Relaxed structures: Y2In3Al3N8

One point defect at a time was put into Y2In3Al3N8: Al vacancy (site 1 of 2); In vacancy (site 1 of 2); O interstitial. The perfect cell has 32 atoms. Its lattice was held, and the atoms relaxed.

Y2In3Al3N8 (P-4), relaxed in r2SCAN:
{"group": "P-4", "cell": {"a": 4.838, "c": 9.558}, "sites": [["Al", "1c", 0.5, 0.5, 0], ["Al", "2g", 0, 0.5, 0.761], ["In", "1d", 0.5, 0.5, 0.5], ["In", "2g", 0, 0.5, 0.2383], ["N", "4h", 0.2282, 0.7235, 0.6434], ["N", "4h", 0.2511, 0.3013, 0.8792], ["Y", "1a", 0, 0, 0], ["Y", "1b", 0, 0, 0.5]]}

A neutral Al vacancy (site 1 of 2) in Y2In3Al3N8 (P-4), 32-atom cell, spin-polarized, relaxed in r2SCAN:
31
Lattice="4.8377 4.8377 0 -4.8377 4.8377 0 0 -4.8377 9.5576" pbc="T T T"
Y -4.739 4.801 0.032
Y -0.099 4.875 0.032
N -3.46 3.307 1.023
N -1.377 6.368 1.023
N -1.408 1.139 1.118
N 1.408 3.699 1.118
In 0 2.419 2.199
Al 2.419 4.838 2.272
In 0 7.257 2.393
N 3.546 3.82 3.422
N 1.291 5.856 3.422
N 1.29 1.392 3.532
N -1.29 3.445 3.532
Y 0.095 0.05 4.766
In -2.458 2.268 4.843
In 2.458 2.57 4.843
Y -0.095 4.788 4.766
N 1.112 -1.369 6.134
N 3.725 1.369 6.134
N -1.081 1.271 6.208
N 1.081 3.566 6.208
In 2.419 0 7.231
Al 0 -2.419 7.269
In -2.419 0 7.319
Al 0 2.419 7.274
N -1.211 -1.487 8.417
N 1.196 1.393 8.363
N -3.626 1.487 8.417
N -1.196 3.445 8.363
Al 2.365 -2.268 9.481
Al 2.473 2.268 9.481

A neutral Al vacancy (site 1 of 2) in Y2In3Al3N8 (P-4), 32-atom cell, spin-polarized, relaxed in PBEsol:
31
Lattice="4.8261 4.8261 0 -4.8261 4.8261 0 0 -4.8261 9.5562" pbc="T T T"
Y -4.715 4.773 0.041
Y -0.111 4.879 0.041
N -3.436 3.322 1.046
N -1.39 6.33 1.046
N -1.393 1.13 1.119
N 1.393 3.696 1.119
In 0 2.413 2.202
Al 2.413 4.826 2.276
In 0 7.239 2.373
N 3.553 3.818 3.428
N 1.273 5.834 3.428
N 1.304 1.389 3.526
N -1.304 3.437 3.526
Y 0.121 0.047 4.755
In -2.455 2.246 4.835
In 2.455 2.58 4.835
Y -0.121 4.779 4.755
N 1.117 -1.369 6.127
N 3.709 1.369 6.127
N -1.07 1.255 6.191
N 1.07 3.571 6.191
In 2.413 0 7.235
Al 0 -2.413 7.271
In -2.413 0 7.313
Al 0 2.413 7.267
N -1.207 -1.472 8.418
N 1.193 1.385 8.36
N -3.619 1.472 8.418
N -1.193 3.441 8.36
Al 2.362 -2.272 9.492
Al 2.464 2.272 9.492

A neutral In vacancy (site 1 of 2) in Y2In3Al3N8 (P-4), 32-atom cell, spin-polarized, relaxed in r2SCAN:
31
Lattice="4.8377 4.8377 0 -4.8377 4.8377 0 0 -4.8377 9.5576" pbc="T T T"
Y -0.055 4.954 0.081
Y 0.055 9.559 0.081
N -2.777 4.079 0.889
N -2.061 5.596 0.889
N -1.402 1.229 1.1
N 1.402 3.609 1.1
Al 2.419 4.838 2.206
In 0 2.419 2.29
Al -2.419 4.838 2.541
N 1.25 1.074 3.483
N -1.25 3.763 3.483
N 3.248 3.776 3.482
N 1.589 5.9 3.482
Y -0.09 -0.101 4.781
In -2.312 2.428 4.831
In 2.312 2.409 4.831
Y 0.09 4.939 4.781
N 1.163 -1.346 6.129
N 3.674 1.346 6.129
N -1.041 1.31 6.206
N 1.041 3.528 6.206
Al 0 -2.419 7.196
In -2.419 0 7.279
In 2.419 0 7.325
Al 0 2.419 7.321
N -1.062 -1.365 8.302
N -3.776 1.365 8.302
N 1.262 1.547 8.499
N -1.262 3.291 8.499
Al 2.2 -2.492 9.459
Al -2.2 -2.346 9.459

A neutral In vacancy (site 1 of 2) in Y2In3Al3N8 (P-4), 32-atom cell, spin-polarized, relaxed in PBEsol:
31
Lattice="4.8261 4.8261 0 -4.8261 4.8261 0 0 -4.8261 9.5562" pbc="T T T"
Y -0.051 4.942 0.083
Y 0.051 9.536 0.083
N -2.761 4.094 0.87
N -2.065 5.558 0.87
N -1.394 1.228 1.102
N 1.394 3.598 1.102
Al 2.413 4.826 2.211
In 0 2.413 2.29
Al -2.413 4.826 2.549
N 1.243 1.081 3.487
N -1.243 3.745 3.487
N 3.253 3.775 3.494
N 1.573 5.877 3.494
Y -0.085 -0.093 4.783
In -2.313 2.416 4.828
In 2.313 2.41 4.828
Y 0.085 4.919 4.783
N 1.165 -1.336 6.122
N 3.661 1.336 6.122
N -1.042 1.305 6.201
N 1.042 3.521 6.201
Al 0 -2.413 7.186
In -2.413 0 7.276
In 2.413 0 7.326
Al 0 2.413 7.321
N -1.049 -1.348 8.299
N -3.777 1.348 8.299
N 1.258 1.537 8.503
N -1.258 3.289 8.503
Al 2.191 -2.492 9.456
Al -2.191 -2.335 9.456

A neutral O interstitial in Y2In3Al3N8 (P-4), 32-atom cell, relaxed in r2SCAN:
33
Lattice="4.8377 4.8377 0 -4.8377 4.8377 0 0 -4.8377 9.5576" pbc="T T T"
N -3.421 3.597 1.083
N -1.417 6.078 1.083
N -1.492 1.207 1.164
N 1.492 3.631 1.164
In 0 2.419 2.045
Al -2.419 4.838 2.026
Al 2.419 4.838 2.344
In 0 7.257 2.335
N 3.52 3.75 3.433
N 1.318 5.926 3.433
N 1.963 0.611 3.722
N -1.963 4.227 3.722
O 0 2.419 4.041
Y -0.003 0.177 4.741
Y 0.003 4.661 4.741
In -2.487 2.419 4.878
In 2.487 2.419 4.878
N 1 -1.269 6.19
N 3.838 1.269 6.19
N -1.166 1.327 6.266
N 1.166 3.511 6.266
In 2.419 0 7.205
Al 0 -2.419 7.298
Al 0 2.419 7.287
In -2.419 0 7.356
N 1.245 1.453 8.38
N -1.245 3.385 8.38
N -1.194 -1.475 8.467
N -3.643 1.475 8.467
Y 0.054 0.021 9.5
Y 4.783 -0.021 9.5
Al -2.406 2.427 9.514
Al 2.406 2.41 9.514

A neutral O interstitial in Y2In3Al3N8 (P-4), 32-atom cell, relaxed in PBEsol:
33
Lattice="4.8261 4.8261 0 -4.8261 4.8261 0 0 -4.8261 9.5562" pbc="T T T"
N -3.424 3.582 1.083
N -1.402 6.07 1.083
N -1.486 1.201 1.162
N 1.486 3.625 1.162
In 0 2.413 2.046
Al -2.413 4.826 2.017
Al 2.413 4.826 2.347
In 0 7.239 2.339
N 3.517 3.739 3.438
N 1.309 5.913 3.438
N 1.967 0.592 3.741
N -1.967 4.234 3.741
O 0 2.413 4.049
Y -0.009 0.183 4.736
Y 0.009 4.643 4.736
In -2.489 2.414 4.879
In 2.489 2.412 4.879
N 0.991 -1.254 6.18
N 3.835 1.254 6.18
N -1.17 1.322 6.256
N 1.17 3.504 6.256
In 2.413 0 7.199
Al 0 -2.413 7.294
Al 0 2.413 7.279
In -2.413 0 7.356
N 1.239 1.44 8.375
N -1.239 3.386 8.375
N -1.189 -1.463 8.467
N -3.637 1.463 8.467
Y 0.055 0.02 9.506
Y 4.771 -0.02 9.506
Al -2.4 2.424 9.511
Al 2.4 2.402 9.511
